Relaxed structures: Co2PdPtCu4

Hydrostatic pressure was applied to Co2PdPtCu4. The atoms and the lattice relaxed at each pressure.

Co2PdPtCu4 (P4mm), at 5 GPa, spin-polarized, relaxed in PBE (VASP):
{"group": "P4mm", "cell": {"a": 2.663, "c": 13.95}, "sites": [["Co", "1b", 0.5, 0.5, 0.1305], ["Co", "1b", 0.5, 0.5, 0.6299], ["Cu", "1a", 0, 0, 0.2499], ["Cu", "1a", 0, 0, 0.7483], ["Cu", "1b", 0.5, 0.5, 0.3684], ["Cu", "1b", 0.5, 0.5, 0.8675], ["Pd", "1a", 0, 0, 0.5022], ["Pt", "1a", 0, 0, 0.0032]]}

Co2PdPtCu4 (P4mm), at 10 GPa, spin-polarized, relaxed in PBE (VASP):
{"group": "P4mm", "cell": {"a": 2.644, "c": 13.796}, "sites": [["Co", "1b", 0.5, 0.5, 0.1312], ["Co", "1b", 0.5, 0.5, 0.6302], ["Cu", "1a", 0, 0, 0.2503], ["Cu", "1a", 0, 0, 0.7483], ["Cu", "1b", 0.5, 0.5, 0.3682], ["Cu", "1b", 0.5, 0.5, 0.8669], ["Pd", "1a", 0, 0, 0.502], ["Pt", "1a", 0, 0, 0.003]]}

Co2PdPtCu4 (P4mm), at 15 GPa, spin-polarized, relaxed in PBE (VASP):
{"group": "P4mm", "cell": {"a": 2.628, "c": 13.656}, "sites": [["Co", "1b", 0.5, 0.5, 0.1317], ["Co", "1b", 0.5, 0.5, 0.6304], ["Cu", "1a", 0, 0, 0.2505], ["Cu", "1a", 0, 0, 0.7482], ["Cu", "1b", 0.5, 0.5, 0.368], ["Cu", "1b", 0.5, 0.5, 0.8664], ["Pd", "1a", 0, 0, 0.5019], ["Pt", "1a", 0, 0, 0.0029]]}
